Relaxed structures: AlNbCo6

One point defect at a time was put into AlNbCo6: Al-on-Nb antisite; Al vacancy. The perfect cell has 32 atoms. Its lattice was held, and the atoms relaxed.

A neutral Al-on-Nb antisite in AlNbCo6 (P4/mmm), 32-atom cell, spin-polarized, relaxed in LDA (VASP):
{"group": "I4/mmm", "cell": {"a": 7.085, "c": 13.786}, "sites": [["Al", "2a", 0, 0, 0], ["Al", "4d", 0, 0.5, 0.25], ["Al", "4e", 0, 0, 0.2516], ["Co", "8f", 0.25, 0.25, 0.25], ["Co", "8h", 0.2461, 0.2461, 0], ["Co", "16n", 0, 0.2455, 0.1281], ["Co", "16n", 0, 0.2504, 0.3712], ["Nb", "2b", 0, 0, 0.5], ["Nb", "4c", 0, 0.5, 0]]}

A neutral Al vacancy in AlNbCo6 (P4/mmm), 32-atom cell, spin-polarized, relaxed in LDA (VASP):
{"group": "I4/mmm", "cell": {"a": 7.085, "c": 13.786}, "sites": [["Al", "2b", 0, 0, 0.5], ["Al", "4c", 0, 0.5, 0], ["Co", "8f", 0.25, 0.25, 0.25], ["Co", "8h", 0.2445, 0.2445, 0], ["Co", "16n", 0, 0.2419, 0.1164], ["Co", "16n", 0, 0.2504, 0.3795], ["Nb", "4d", 0, 0.5, 0.25], ["Nb", "4e", 0, 0, 0.2504]]}
